Relaxed structures: CoPtNi2Al4

In CoPtNi2Al4, one Co atom in 4 was replaced by Mn or Ir. All runs used one cell of 32 atoms, in which the atoms and the lattice relaxed.

CoPtNi2Al4 (P4mm), spin-polarized, relaxed in PBEsol:
{"group": "P4mm", "cell": {"a": 2.873, "c": 11.884}, "sites": [["Al", "1b", 0.5, 0.5, 0.1414], ["Al", "1b", 0.5, 0.5, 0.3813], ["Al", "1b", 0.5, 0.5, 0.6218], ["Al", "1b", 0.5, 0.5, 0.8551], ["Co", "1a", 0, 0, 0.7395], ["Ni", "1a", 0, 0, 0.262], ["Ni", "1a", 0, 0, 0.5016], ["Pt", "1a", 0, 0, 0.9974]]}

Mn substituting for Co in CoPtNi2Al4 (P4mm), 1 in 4, spin-polarized, relaxed in PBEsol:
{"group": "I4mm", "cell": {"a": 5.762, "c": 23.683}, "sites": [["Al", "8c", 0.2475, 0.2475, 0.6794], ["Al", "8c", 0.2483, 0.2483, 0.3226], ["Al", "8c", 0.2484, 0.2484, 0.0596], ["Al", "8c", 0.2488, 0.2488, 0.4387], ["Co", "2a", 0, 0, 0.88], ["Co", "4b", 0, 0.5, 0.3803], ["Mn", "2a", 0, 0, 0.3798], ["Ni", "2a", 0, 0, 0.1213], ["Ni", "2a", 0, 0, 0.4998], ["Ni", "2a", 0, 0, 0.617], ["Ni", "2a", 0, 0, 0.9979], ["Ni", "4b", 0, 0.5, 0.1192], ["Ni", "4b", 0, 0.5, 0.4995], ["Pt", "2a", 0, 0, 0.2508], ["Pt", "2a", 0, 0, 0.7548], ["Pt", "4b", 0, 0.5, 0.2498]]}

Ir substituting for Co in CoPtNi2Al4 (P4mm), 1 in 4, spin-polarized, relaxed in PBEsol:
{"group": "I4mm", "cell": {"a": 5.715, "c": 24.304}, "sites": [["Al", "8c", 0.2412, 0.2412, 0.821], ["Al", "8c", 0.2454, 0.2454, 0.9412], ["Al", "8c", 0.2456, 0.2456, 0.1783], ["Al", "8c", 0.2479, 0.2479, 0.5597], ["Co", "2a", 0, 0, 0.8826], ["Co", "4b", 0, 0.5, 0.3809], ["Ir", "2a", 0, 0, 0.3799], ["Ni", "2a", 0, 0, 0.0018], ["Ni", "2a", 0, 0, 0.1166], ["Ni", "2a", 0, 0, 0.4994], ["Ni", "2a", 0, 0, 0.6205], ["Ni", "4b", 0, 0.5, 0.0005], ["Ni", "4b", 0, 0.5, 0.1184], ["Pt", "2a", 0, 0, 0.2526], ["Pt", "2a", 0, 0, 0.7425], ["Pt", "4b", 0, 0.5, 0.2519]]}
